Relaxed structures: YNbSi

In YNbSi, every Y atom was replaced by Tb, Er or Lu. Each began in the structure of YNbSi, and the atoms and the lattice relaxed within its symmetry.

YNbSi (P4/nmm), relaxed in PBEsol (our DFT code):
{"group": "P4/nmm", "origin": 2, "cell": {"a": 3.963, "c": 7.705}, "sites": [["Nb", "2a", 0.25, 0.75, 0], ["Si", "2c", 0.25, 0.25, 0.24], ["Y", "2c", 0.25, 0.25, 0.6465]]}

YNbSi (P4/nmm), relaxed in LDA (VASP):
{"group": "P4/nmm", "origin": 2, "cell": {"a": 3.932, "c": 7.658}, "sites": [["Nb", "2a", 0.25, 0.75, 0], ["Si", "2c", 0.25, 0.25, 0.241], ["Y", "2c", 0.25, 0.25, 0.6457]]}

YNbSi (P4/nmm), relaxed in HISS (our DFT code):
{"group": "P4/nmm", "origin": 2, "cell": {"a": 4.006, "c": 7.715}, "sites": [["Nb", "2a", 0.25, 0.75, 0], ["Si", "2c", 0.25, 0.25, 0.2369], ["Y", "2c", 0.25, 0.25, 0.6503]]}

YNbSi (P4/nmm), relaxed in HSE06 (our DFT code):
{"group": "P4/nmm", "origin": 2, "cell": {"a": 4.006, "c": 7.727}, "sites": [["Nb", "2a", 0.25, 0.75, 0], ["Si", "2c", 0.25, 0.25, 0.2374], ["Y", "2c", 0.25, 0.25, 0.6494]]}

TbNbSi (P4/nmm), spin-polarized, relaxed in HSE06 (our DFT code):
{"group": "P4/nmm", "origin": 2, "cell": {"a": 3.964, "c": 7.797}, "sites": [["Nb", "2a", 0.25, 0.75, 0], ["Si", "2c", 0.25, 0.25, 0.2365], ["Tb", "2c", 0.25, 0.25, 0.6427]]}

ErNbSi (P4/nmm), spin-polarized, relaxed in HSE06 (our DFT code) (doubtful: the run may have ended in a false, metastable or unconverged electronic or spin state):
{"group": "P4/nmm", "origin": 2, "cell": {"a": 4.03, "c": 7.928}, "sites": [["Er", "2c", 0.25, 0.25, 0.6576], ["Nb", "2a", 0.25, 0.75, 0], ["Si", "2c", 0.25, 0.25, 0.2284]]}

LuNbSi (P4/nmm), relaxed in LDA (VASP):
{"group": "P4/nmm", "origin": 2, "cell": {"a": 3.882, "c": 7.456}, "sites": [["Lu", "2c", 0.25, 0.25, 0.6443], ["Nb", "2a", 0.25, 0.75, 0], ["Si", "2c", 0.25, 0.25, 0.2515]]}

LuNbSi (P4/nmm), relaxed in HISS (our DFT code):
{"group": "P4/nmm", "origin": 2, "cell": {"a": 3.972, "c": 7.507}, "sites": [["Lu", "2c", 0.25, 0.25, 0.6491], ["Nb", "2a", 0.25, 0.75, 0], ["Si", "2c", 0.25, 0.25, 0.2457]]}

LuNbSi (P4/nmm), relaxed in HSE06 (our DFT code):
{"group": "P4/nmm", "origin": 2, "cell": {"a": 3.976, "c": 7.526}, "sites": [["Lu", "2c", 0.25, 0.25, 0.6483], ["Nb", "2a", 0.25, 0.75, 0], ["Si", "2c", 0.25, 0.25, 0.2458]]}

LuNbSi (P4/nmm), held on the lattice of YNbSi, relaxed in PBEsol (our DFT code):
{"group": "P4/nmm", "origin": 2, "cell": {"a": 3.963, "c": 7.705}, "sites": [["Lu", "2c", 0.25, 0.25, 0.6473], ["Nb", "2a", 0.25, 0.75, 0], ["Si", "2c", 0.25, 0.25, 0.2455]]}

LuNbSi (P4/nmm), held on the lattice of YNbSi, relaxed in r2SCAN (our DFT code):
{"group": "P4/nmm", "origin": 2, "cell": {"a": 4.014, "c": 7.753}, "sites": [["Lu", "2c", 0.25, 0.25, 0.6498], ["Nb", "2a", 0.25, 0.75, 0], ["Si", "2c", 0.25, 0.25, 0.2451]]}

LuNbSi (P4/nmm), held on the lattice of YNbSi, relaxed in HSE06 (our DFT code):
{"group": "P4/nmm", "origin": 2, "cell": {"a": 4.006, "c": 7.727}, "sites": [["Lu", "2c", 0.25, 0.25, 0.6507], ["Nb", "2a", 0.25, 0.75, 0], ["Si", "2c", 0.25, 0.25, 0.2416]]}
